Relaxed structures: C18H10F6

Hydrostatic pressure was applied to C18H10F6. The atoms and the lattice relaxed at each pressure.

C18H10F6 (P-1), relaxed in HSE06+D3 (VASP):
{"group": "P-1", "cell": {"a": 6.866, "b": 7.222, "c": 7.309, "alpha": 89.89, "beta": 79.93, "gamma": 79.12}, "sites": [["C", "2i", 0.0997, 0.4773, 0.4653], ["C", "2i", 0.179, 0.3936, 0.2842], ["C", "2i", 0.2067, 0.8712, 0.1732], ["C", "2i", 0.3143, 0.8802, 0.3145], ["C", "2i", 0.3153, 0.7976, 0.0042], ["C", "2i", 0.3786, 0.3464, 0.2169], ["C", "2i", 0.3812, 0.2512, 0.8823], ["C", "2i", 0.4757, 0.2671, 0.0347], ["C", "2i", 0.4797, 0.1799, 0.7092], ["F", "2i", 0.1805, 0.3109, 0.9022], ["F", "2i", 0.2121, 0.7871, 0.8648], ["F", "2i", 0.2155, 0.95, 0.4826], ["H", "2i", 0.0454, 0.9185, 0.1941], ["H", "2i", 0.07, 0.3691, 0.2011], ["H", "2i", 0.2056, 0.5073, 0.5506], ["H", "2i", 0.3968, 0.1696, 0.5982], ["H", "2i", 0.4818, 0.3704, 0.3071]]}

C18H10F6 (P-1), relaxed in rVV10 (our DFT code):
{"group": "P-1", "cell": {"a": 6.826, "b": 7.008, "c": 7.289, "alpha": 89.3, "beta": 80.12, "gamma": 80.26}, "sites": [["C", "2i", 0.1011, 0.4763, 0.4659], ["C", "2i", 0.1803, 0.3937, 0.2845], ["C", "2i", 0.2018, 0.8731, 0.1734], ["C", "2i", 0.3103, 0.7999, 0.0032], ["C", "2i", 0.3112, 0.8808, 0.3166], ["C", "2i", 0.3823, 0.3437, 0.2185], ["C", "2i", 0.3831, 0.2509, 0.8807], ["C", "2i", 0.4788, 0.2656, 0.0358], ["C", "2i", 0.4812, 0.1802, 0.7061], ["F", "2i", 0.1793, 0.3122, 0.9002], ["F", "2i", 0.205, 0.7903, 0.8606], ["F", "2i", 0.2118, 0.9506, 0.4873], ["H", "2i", 0.0396, 0.9212, 0.1937], ["H", "2i", 0.0704, 0.3715, 0.1984], ["H", "2i", 0.2079, 0.5044, 0.5544], ["H", "2i", 0.3971, 0.1704, 0.5937], ["H", "2i", 0.4866, 0.3645, 0.3117]]}

C18H10F6 (P-1), relaxed in r2SCAN+D3(BJ) (our DFT code):
{"group": "P-1", "cell": {"a": 6.847, "b": 7.013, "c": 7.278, "alpha": 89.14, "beta": 79.61, "gamma": 79.99}, "sites": [["C", "2i", 0.1004, 0.4763, 0.4657], ["C", "2i", 0.1798, 0.3927, 0.285], ["C", "2i", 0.2042, 0.872, 0.1735], ["C", "2i", 0.3117, 0.88, 0.3159], ["C", "2i", 0.313, 0.7991, 0.0036], ["C", "2i", 0.3804, 0.3438, 0.218], ["C", "2i", 0.3831, 0.2503, 0.882], ["C", "2i", 0.4774, 0.2655, 0.0357], ["C", "2i", 0.4819, 0.1799, 0.7077], ["F", "2i", 0.1828, 0.3101, 0.9024], ["F", "2i", 0.2105, 0.7886, 0.8637], ["F", "2i", 0.2126, 0.9478, 0.4845], ["H", "2i", 0.043, 0.9189, 0.1945], ["H", "2i", 0.071, 0.3694, 0.2007], ["H", "2i", 0.2059, 0.5053, 0.5527], ["H", "2i", 0.3994, 0.1705, 0.5959], ["H", "2i", 0.4834, 0.366, 0.3097]]}

C18H10F6 (P-1), relaxed in LDA (CP2K):
{"group": "P-1", "cell": {"a": 6.686, "b": 6.751, "c": 7.138, "alpha": 87.62, "beta": 80.23, "gamma": 80.39}, "sites": [["C", "2i", 0.1022, 0.4762, 0.4657], ["C", "2i", 0.1804, 0.3931, 0.2844], ["C", "2i", 0.1999, 0.8747, 0.1744], ["C", "2i", 0.3077, 0.8016, 0.0034], ["C", "2i", 0.3116, 0.8818, 0.3187], ["C", "2i", 0.3809, 0.2504, 0.8798], ["C", "2i", 0.3845, 0.3424, 0.218], ["C", "2i", 0.4787, 0.18, 0.7042], ["C", "2i", 0.4796, 0.2644, 0.0353], ["F", "2i", 0.1762, 0.3122, 0.9001], ["F", "2i", 0.2012, 0.7923, 0.8603], ["F", "2i", 0.2128, 0.9511, 0.4891], ["H", "2i", 0.0342, 0.924, 0.195], ["H", "2i", 0.0677, 0.3701, 0.1969], ["H", "2i", 0.2116, 0.5053, 0.5554], ["H", "2i", 0.3912, 0.1702, 0.5901], ["H", "2i", 0.4923, 0.3632, 0.3122]]}

C18H10F6 (P-1), at 2 GPa, relaxed in HSE06+D3 (VASP):
{"group": "P-1", "cell": {"a": 6.645, "b": 6.733, "c": 7.126, "alpha": 88.94, "beta": 80.31, "gamma": 81.39}, "sites": [["C", "2i", 0.1023, 0.477, 0.4682], ["C", "2i", 0.1842, 0.3914, 0.285], ["C", "2i", 0.195, 0.8729, 0.1777], ["C", "2i", 0.3032, 0.8009, 0.005], ["C", "2i", 0.3071, 0.8783, 0.3229], ["C", "2i", 0.3854, 0.2536, 0.8777], ["C", "2i", 0.3881, 0.3426, 0.2205], ["C", "2i", 0.4831, 0.1837, 0.7006], ["C", "2i", 0.4841, 0.2648, 0.0343], ["F", "2i", 0.1813, 0.3178, 0.8968], ["F", "2i", 0.1966, 0.7922, 0.8612], ["F", "2i", 0.2089, 0.9453, 0.4952], ["H", "2i", 0.0309, 0.9213, 0.1991], ["H", "2i", 0.0728, 0.3675, 0.1969], ["H", "2i", 0.2089, 0.5094, 0.5595], ["H", "2i", 0.3965, 0.1762, 0.5866], ["H", "2i", 0.495, 0.3644, 0.3149]]}

C18H10F6 (P-1), at 2 GPa, relaxed in rVV10 (our DFT code):
{"group": "P-1", "cell": {"a": 6.625, "b": 6.637, "c": 7.137, "alpha": 88.68, "beta": 80.37, "gamma": 82.42}, "sites": [["C", "2i", 0.1035, 0.4758, 0.4684], ["C", "2i", 0.1849, 0.3924, 0.285], ["C", "2i", 0.1914, 0.8748, 0.1778], ["C", "2i", 0.2999, 0.8028, 0.0045], ["C", "2i", 0.3048, 0.8795, 0.3241], ["C", "2i", 0.3869, 0.2535, 0.8764], ["C", "2i", 0.3907, 0.3406, 0.2212], ["C", "2i", 0.4844, 0.1835, 0.6984], ["C", "2i", 0.4861, 0.264, 0.0349], ["F", "2i", 0.1802, 0.3198, 0.895], ["F", "2i", 0.1916, 0.7947, 0.8581], ["F", "2i", 0.2055, 0.9472, 0.4983], ["H", "2i", 0.0267, 0.9239, 0.1985], ["H", "2i", 0.0727, 0.3714, 0.1946], ["H", "2i", 0.211, 0.505, 0.5623], ["H", "2i", 0.3971, 0.1762, 0.5835], ["H", "2i", 0.4986, 0.359, 0.3176]]}

C18H10F6 (P-1), at 2 GPa, relaxed in r2SCAN+D3(BJ) (our DFT code):
{"group": "P-1", "cell": {"a": 6.609, "b": 6.635, "c": 7.098, "alpha": 80.02, "beta": 88.21, "gamma": 81.83}, "sites": [["C", "2i", 0.1215, 0.6948, 0.6747], ["C", "2i", 0.1266, 0.8071, 0.8205], ["C", "2i", 0.1828, 0.4844, 0.6982], ["C", "2i", 0.1983, 0.6985, 0.9938], ["C", "2i", 0.252, 0.3862, 0.8763], ["C", "2i", 0.2634, 0.485, 0.0339], ["C", "2i", 0.3404, 0.3892, 0.22], ["C", "2i", 0.3905, 0.1843, 0.2853], ["C", "2i", 0.4758, 0.103, 0.468], ["F", "2i", 0.0562, 0.7939, 0.502], ["F", "2i", 0.2078, 0.8046, 0.1377], ["F", "2i", 0.3156, 0.1821, 0.8963], ["H", "2i", 0.0794, 0.9714, 0.7988], ["H", "2i", 0.1753, 0.3982, 0.5837], ["H", "2i", 0.3613, 0.4962, 0.3149], ["H", "2i", 0.3674, 0.0728, 0.1968], ["H", "2i", 0.4931, 0.7903, 0.4399]]}

C18H10F6 (P-1), at 2 GPa, relaxed in LDA (CP2K):
{"group": "P-1", "cell": {"a": 6.414, "b": 6.522, "c": 7.018, "alpha": 80.26, "beta": 87.59, "gamma": 82.93}, "sites": [["C", "2i", 0.1197, 0.6959, 0.6741], ["C", "2i", 0.1247, 0.81, 0.8214], ["C", "2i", 0.183, 0.4841, 0.6968], ["C", "2i", 0.1968, 0.7018, 0.9953], ["C", "2i", 0.2529, 0.3864, 0.8756], ["C", "2i", 0.2633, 0.487, 0.0346], ["C", "2i", 0.3393, 0.3925, 0.2209], ["C", "2i", 0.3929, 0.1854, 0.2847], ["C", "2i", 0.4753, 0.1042, 0.4686], ["F", "2i", 0.0522, 0.7949, 0.5002], ["F", "2i", 0.2062, 0.8097, 0.1419], ["F", "2i", 0.3185, 0.1797, 0.8949], ["H", "2i", 0.0746, 0.9774, 0.8004], ["H", "2i", 0.1749, 0.3944, 0.5804], ["H", "2i", 0.3561, 0.5026, 0.3191], ["H", "2i", 0.373, 0.0716, 0.1919], ["H", "2i", 0.4964, 0.7869, 0.4351]]}

C18H10F6 (P-1), at 4 GPa, relaxed in HSE06+D3 (VASP):
{"group": "P-1", "cell": {"a": 6.484, "b": 6.53, "c": 7.037, "alpha": 80.45, "beta": 88.33, "gamma": 82.5}, "sites": [["C", "2i", 0.1219, 0.6958, 0.6736], ["C", "2i", 0.1267, 0.8108, 0.8198], ["C", "2i", 0.1847, 0.484, 0.6973], ["C", "2i", 0.1978, 0.703, 0.9943], ["C", "2i", 0.2543, 0.387, 0.8763], ["C", "2i", 0.2638, 0.4883, 0.0344], ["C", "2i", 0.3404, 0.3934, 0.2226], ["C", "2i", 0.3911, 0.1872, 0.2857], ["C", "2i", 0.4765, 0.1038, 0.47], ["F", "2i", 0.0559, 0.794, 0.4993], ["F", "2i", 0.2065, 0.8117, 0.1398], ["F", "2i", 0.3212, 0.1809, 0.8955], ["H", "2i", 0.0783, 0.9767, 0.7975], ["H", "2i", 0.178, 0.3951, 0.5823], ["H", "2i", 0.3599, 0.5025, 0.3189], ["H", "2i", 0.3689, 0.0746, 0.1947], ["H", "2i", 0.4912, 0.7896, 0.435]]}

C18H10F6 (P-1), at 4 GPa, relaxed in rVV10 (our DFT code):
{"group": "P-1", "cell": {"a": 6.424, "b": 6.525, "c": 7.049, "alpha": 80.58, "beta": 88.16, "gamma": 83.19}, "sites": [["C", "2i", 0.1209, 0.6979, 0.6721], ["C", "2i", 0.1252, 0.8142, 0.8195], ["C", "2i", 0.1844, 0.485, 0.695], ["C", "2i", 0.1968, 0.706, 0.9944], ["C", "2i", 0.2543, 0.3882, 0.8749], ["C", "2i", 0.2632, 0.49, 0.0349], ["C", "2i", 0.3388, 0.3959, 0.2231], ["C", "2i", 0.3915, 0.1879, 0.2859], ["C", "2i", 0.4755, 0.1048, 0.4701], ["F", "2i", 0.0542, 0.7971, 0.4959], ["F", "2i", 0.2058, 0.8162, 0.1423], ["F", "2i", 0.3233, 0.1797, 0.8937], ["H", "2i", 0.0768, 0.9806, 0.7977], ["H", "2i", 0.1778, 0.3956, 0.5793], ["H", "2i", 0.3558, 0.5058, 0.3209], ["H", "2i", 0.371, 0.0749, 0.1931], ["H", "2i", 0.494, 0.7878, 0.433]]}

C18H10F6 (P-1), at 4 GPa, relaxed in r2SCAN+D3(BJ) (our DFT code):
{"group": "P-1", "cell": {"a": 6.395, "b": 6.512, "c": 7.015, "alpha": 80.2, "beta": 87.75, "gamma": 82.85}, "sites": [["C", "2i", 0.122, 0.6976, 0.6706], ["C", "2i", 0.126, 0.8132, 0.8174], ["C", "2i", 0.1843, 0.4847, 0.6946], ["C", "2i", 0.197, 0.705, 0.9925], ["C", "2i", 0.2534, 0.3873, 0.8747], ["C", "2i", 0.2623, 0.4891, 0.0336], ["C", "2i", 0.3381, 0.3948, 0.2218], ["C", "2i", 0.3893, 0.1872, 0.2862], ["C", "2i", 0.4752, 0.1046, 0.4698], ["F", "2i", 0.058, 0.7966, 0.4958], ["F", "2i", 0.2063, 0.8134, 0.138], ["F", "2i", 0.3205, 0.1811, 0.8948], ["H", "2i", 0.0789, 0.9795, 0.7945], ["H", "2i", 0.178, 0.396, 0.5793], ["H", "2i", 0.3573, 0.5044, 0.318], ["H", "2i", 0.3671, 0.0743, 0.1955], ["H", "2i", 0.4928, 0.7884, 0.4351]]}

C18H10F6 (P-1), at 4 GPa, relaxed in LDA (CP2K):
{"group": "P-1", "cell": {"a": 6.223, "b": 6.423, "c": 6.947, "alpha": 80.29, "beta": 87.36, "gamma": 84.14}, "sites": [["C", "2i", 0.1197, 0.6997, 0.6709], ["C", "2i", 0.1244, 0.8161, 0.8192], ["C", "2i", 0.1839, 0.4862, 0.6941], ["C", "2i", 0.1962, 0.7082, 0.9947], ["C", "2i", 0.2543, 0.3892, 0.8746], ["C", "2i", 0.2627, 0.4917, 0.035], ["C", "2i", 0.3375, 0.3981, 0.2233], ["C", "2i", 0.3928, 0.189, 0.2856], ["C", "2i", 0.4747, 0.1056, 0.4706], ["F", "2i", 0.0527, 0.7989, 0.4952], ["F", "2i", 0.2059, 0.8175, 0.1429], ["F", "2i", 0.3233, 0.1812, 0.894], ["H", "2i", 0.0743, 0.9849, 0.7972], ["H", "2i", 0.1766, 0.3946, 0.577], ["H", "2i", 0.3514, 0.5099, 0.3234], ["H", "2i", 0.3748, 0.0749, 0.1899], ["H", "2i", 0.4973, 0.7864, 0.4291]]}

C18H10F6 (P-1), at 6 GPa, relaxed in HSE06+D3 (VASP):
{"group": "P-1", "cell": {"a": 6.316, "b": 6.443, "c": 6.971, "alpha": 80.57, "beta": 87.72, "gamma": 83.17}, "sites": [["C", "2i", 0.1222, 0.6973, 0.6712], ["C", "2i", 0.1265, 0.8149, 0.818], ["C", "2i", 0.1856, 0.4837, 0.6953], ["C", "2i", 0.1973, 0.7075, 0.9937], ["C", "2i", 0.2552, 0.3874, 0.8756], ["C", "2i", 0.263, 0.491, 0.0347], ["C", "2i", 0.3387, 0.3973, 0.2243], ["C", "2i", 0.3903, 0.1894, 0.2866], ["C", "2i", 0.4761, 0.1049, 0.4713], ["F", "2i", 0.0567, 0.7955, 0.4957], ["F", "2i", 0.2063, 0.8178, 0.1402], ["F", "2i", 0.3241, 0.1798, 0.8951], ["H", "2i", 0.0785, 0.9822, 0.7947], ["H", "2i", 0.1796, 0.393, 0.5797], ["H", "2i", 0.3569, 0.5084, 0.3214], ["H", "2i", 0.369, 0.0758, 0.194], ["H", "2i", 0.4913, 0.7883, 0.4315]]}

C18H10F6 (P-1), at 6 GPa, relaxed in rVV10 (our DFT code):
{"group": "P-1", "cell": {"a": 6.274, "b": 6.448, "c": 6.991, "alpha": 80.65, "beta": 87.75, "gamma": 83.79}, "sites": [["C", "2i", 0.1213, 0.6995, 0.6694], ["C", "2i", 0.1253, 0.8182, 0.8171], ["C", "2i", 0.1852, 0.4849, 0.6929], ["C", "2i", 0.1963, 0.7104, 0.9933], ["C", "2i", 0.2551, 0.3888, 0.8742], ["C", "2i", 0.2624, 0.4928, 0.0348], ["C", "2i", 0.3371, 0.3999, 0.2245], ["C", "2i", 0.3906, 0.1903, 0.2869], ["C", "2i", 0.475, 0.1059, 0.4715], ["F", "2i", 0.0555, 0.7988, 0.4917], ["F", "2i", 0.2059, 0.8222, 0.1419], ["F", "2i", 0.3266, 0.179, 0.8934], ["H", "2i", 0.0776, 0.986, 0.794], ["H", "2i", 0.1793, 0.3938, 0.5769], ["H", "2i", 0.3526, 0.5116, 0.3231], ["H", "2i", 0.371, 0.0767, 0.1924], ["H", "2i", 0.4938, 0.787, 0.4294]]}

C18H10F6 (P-1), at 6 GPa, relaxed in r2SCAN+D3(BJ) (our DFT code):
{"group": "P-1", "cell": {"a": 6.246, "b": 6.42, "c": 6.961, "alpha": 80.25, "beta": 87.33, "gamma": 83.62}, "sites": [["C", "2i", 0.1227, 0.6991, 0.6679], ["C", "2i", 0.1259, 0.8175, 0.8148], ["C", "2i", 0.1856, 0.4842, 0.6926], ["C", "2i", 0.1961, 0.7097, 0.9912], ["C", "2i", 0.2548, 0.3877, 0.8741], ["C", "2i", 0.2616, 0.492, 0.0335], ["C", "2i", 0.3362, 0.3991, 0.2232], ["C", "2i", 0.3884, 0.1896, 0.2873], ["C", "2i", 0.4745, 0.1058, 0.4712], ["F", "2i", 0.0598, 0.7981, 0.4916], ["F", "2i", 0.2053, 0.82, 0.1374], ["F", "2i", 0.325, 0.18, 0.8947], ["H", "2i", 0.0795, 0.9853, 0.7905], ["H", "2i", 0.1803, 0.3936, 0.577], ["H", "2i", 0.3534, 0.511, 0.32], ["H", "2i", 0.3674, 0.0756, 0.1949], ["H", "2i", 0.4932, 0.7871, 0.4314]]}

C18H10F6 (P-1), at 6 GPa, relaxed in LDA (CP2K):
{"group": "P-1", "cell": {"a": 6.093, "b": 6.333, "c": 6.913, "alpha": 80.21, "beta": 86.82, "gamma": 84.75}, "sites": [["C", "2i", 0.1217, 0.6998, 0.668], ["C", "2i", 0.1252, 0.8197, 0.8153], ["C", "2i", 0.1862, 0.4841, 0.6929], ["C", "2i", 0.195, 0.7125, 0.9922], ["C", "2i", 0.256, 0.3884, 0.8747], ["C", "2i", 0.2615, 0.494, 0.0347], ["C", "2i", 0.3348, 0.4024, 0.2244], ["C", "2i", 0.3906, 0.1911, 0.2873], ["C", "2i", 0.4739, 0.1069, 0.4718], ["F", "2i", 0.0568, 0.7989, 0.4908], ["F", "2i", 0.2036, 0.8241, 0.1403], ["F", "2i", 0.3282, 0.1788, 0.8957], ["H", "2i", 0.0763, 0.9905, 0.791], ["H", "2i", 0.1802, 0.39, 0.5762], ["H", "2i", 0.3473, 0.517, 0.3238], ["H", "2i", 0.3728, 0.0753, 0.1913], ["H", "2i", 0.4966, 0.7846, 0.4269]]}
